Relaxed structures: CCl3F3Si

In CCl3F3Si, every Si atom was replaced by Ge or Sn. Each began in the structure of CCl3F3Si, and the atoms and the lattice relaxed within its symmetry.

CCl3F3Ge (C2/m), relaxed in r2SCAN+D3(BJ) (our DFT code):
{"group": "C2/m", "cell": {"a": 11.967, "b": 9.344, "c": 6.204, "beta": 92.63}, "sites": [["C", "4i", 0.1424, 0.5, 0.2498], ["Cl", "4i", 0.1638, 0, 0.3389], ["Cl", "8j", 0.1227, 0.1864, 0.8114], ["F", "4i", 0.123, 0.5, 0.0349], ["F", "8j", 0.0936, 0.384, 0.3298], ["Ge", "4i", 0.1924, 0, 0.6781]]}

CCl3F3Ge (C2/m), relaxed in rVV10 (our DFT code):
{"group": "C2/m", "cell": {"a": 11.953, "b": 9.209, "c": 6.149, "beta": 92.25}, "sites": [["C", "4i", 0.1411, 0.5, 0.2561], ["Cl", "4i", 0.1593, 0, 0.3281], ["Cl", "8j", 0.1212, 0.1924, 0.8148], ["F", "4i", 0.1207, 0.5, 0.0362], ["F", "8j", 0.0921, 0.3804, 0.3396], ["Ge", "4i", 0.1907, 0, 0.6753]]}

CCl3F3Ge (C2/m), relaxed in LDA (CP2K):
{"group": "C2/m", "cell": {"a": 11.526, "b": 8.91, "c": 5.979, "beta": 92.0}, "sites": [["C", "4i", 0.1405, 0.5, 0.2597], ["Cl", "4i", 0.1556, 0, 0.3298], ["Cl", "8j", 0.1224, 0.194, 0.8217], ["F", "4i", 0.1192, 0.5, 0.0366], ["F", "8j", 0.0904, 0.378, 0.3447], ["Ge", "4i", 0.1902, 0, 0.6767]]}

CCl3F3Sn (C2/m), relaxed in r2SCAN+D3(BJ) (our DFT code):
{"group": "C2/m", "cell": {"a": 12.531, "b": 9.082, "c": 6.628, "beta": 91.63}, "sites": [["C", "4i", 0.1386, 0.5, 0.2953], ["Cl", "4i", 0.1335, 0, 0.349], ["Cl", "8j", 0.1198, 0.208, 0.84], ["F", "4i", 0.1014, 0.5, 0.1038], ["F", "8j", 0.1002, 0.3806, 0.3868], ["Sn", "4i", 0.1845, 0, 0.6872]]}

CCl3F3Sn (C2/m), relaxed in rVV10 (our DFT code):
{"group": "C2/m", "cell": {"a": 12.49, "b": 8.906, "c": 6.585, "beta": 91.82}, "sites": [["C", "4i", 0.1377, 0.5, 0.303], ["Cl", "4i", 0.1293, 0, 0.3401], ["Cl", "8j", 0.1195, 0.2154, 0.8461], ["F", "4i", 0.0972, 0.5, 0.1088], ["F", "8j", 0.1001, 0.3763, 0.3981], ["Sn", "4i", 0.1823, 0, 0.6861]]}

CCl3F3Sn (C2/m), relaxed in LDA (CP2K):
{"group": "C2/m", "cell": {"a": 12.031, "b": 8.68, "c": 6.378, "beta": 92.13}, "sites": [["C", "4i", 0.1385, 0.5, 0.3037], ["Cl", "4i", 0.1259, 0, 0.3373], ["Cl", "8j", 0.1186, 0.2155, 0.8489], ["F", "4i", 0.097, 0.5, 0.1052], ["F", "8j", 0.1, 0.3748, 0.3999], ["Sn", "4i", 0.1807, 0, 0.6857]]}

CCl3F3Ge (C2/m), held on the lattice of CCl3F3Si, relaxed in r2SCAN+D3(BJ) (our DFT code):
{"group": "C2/m", "cell": {"a": 11.682, "b": 9.265, "c": 6.129, "beta": 93.67}, "sites": [["C", "4i", 0.1391, 0.5, 0.2439], ["Cl", "4i", 0.1642, 0, 0.3302], ["Cl", "8j", 0.1214, 0.1881, 0.8065], ["F", "4i", 0.121, 0.5, 0.0252], ["F", "8j", 0.0885, 0.383, 0.3218], ["Ge", "4i", 0.1922, 0, 0.6745]]}

CCl3F3Ge (C2/m), held on the lattice of CCl3F3Si, relaxed in rVV10 (our DFT code):
{"group": "C2/m", "cell": {"a": 11.649, "b": 9.126, "c": 6.074, "beta": 92.74}, "sites": [["C", "4i", 0.1388, 0.5, 0.2546], ["Cl", "4i", 0.1577, 0, 0.3208], ["Cl", "8j", 0.1201, 0.1945, 0.8132], ["F", "4i", 0.1191, 0.5, 0.0312], ["F", "8j", 0.0881, 0.3794, 0.3372], ["Ge", "4i", 0.1895, 0, 0.6721]]}

CCl3F3Ge (C2/m), held on the lattice of CCl3F3Si, relaxed in LDA (CP2K):
{"group": "C2/m", "cell": {"a": 11.31, "b": 8.881, "c": 5.883, "beta": 93.25}, "sites": [["C", "4i", 0.1391, 0.5, 0.2532], ["Cl", "4i", 0.1552, 0, 0.3187], ["Cl", "8j", 0.1211, 0.1951, 0.8162], ["F", "4i", 0.1193, 0.5, 0.0249], ["F", "8j", 0.0875, 0.3777, 0.336], ["Ge", "4i", 0.1891, 0, 0.6723]]}
